Fe2CoNi (Cmcm)

This crystal was built from Fe2CoPd (Cmcm; itself made from CoFe by substitution) by replacing Pd by Ni.

Method
We optimised the atoms and lattice with plane-wave PBEsol in VASP, keeping the symmetry. For comparison we relaxed it with the machine-learned potential PET-OMat-S.

Computing times, on virtual CPUs of a shared server
Method | k-points | One run
PBEsol (VASP) | 8×8×9 | 2.3 min on 8 CPUs
PET-OMat-S | n/a | under 1 s on 1 CPU
One run is the wall time to compute the 8-atom cell from scratch, at fixed geometry with those k-points, plus any analysis of its bands, orbitals and charges, which differs between methods.

The density of states is a broadened average over interpolated bands, and can be 20% or more from the value at the Fermi level itself. The spins were started parallel, and another order may lie lower.

Properties
Formation energy (eV/atom): PBEsol gives 0.023, PET-OMat-S gives 0.000
Spin moment per atom (μB): PBEsol gives 1.90
Volume per atom (Å³): PBEsol gives 10.93, PET-OMat-S gives 11.44
Bulk modulus (GPa): PET-OMat-S gives 179
Density of states at E_F (states/eV per atom): PBEsol gives 0.90

It has no band gap in PBEsol, and the states at the Fermi level are mainly Fe d and Ni d.

Stability
At 0 K, PET-OMat-S finds no imaginary vibration in a supercell of 64 atoms. In PBEsol it is unstable against its elements.

Structure
The crystal is orthorhombic (Cmcm). Its primitive cell in JSON:
{"lattice_angstrom": [[2.6274, -4.1075, 0.0], [2.6274, 4.1075, 0.0], [0.0, 0.0, 4.0508]], "species": ["Fe", "Fe", "Fe", "Fe", "Co", "Co", "Ni", "Ni"], "fractional": [[0.8478, 0.6318, 0.75], [0.6318, 0.8478, 0.25], [0.3682, 0.1522, 0.75], [0.1522, 0.3682, 0.25], [0.1327, 0.8673, 0.25], [0.8673, 0.1327, 0.75], [0.6545, 0.3455, 0.25], [0.3455, 0.6545, 0.75]]}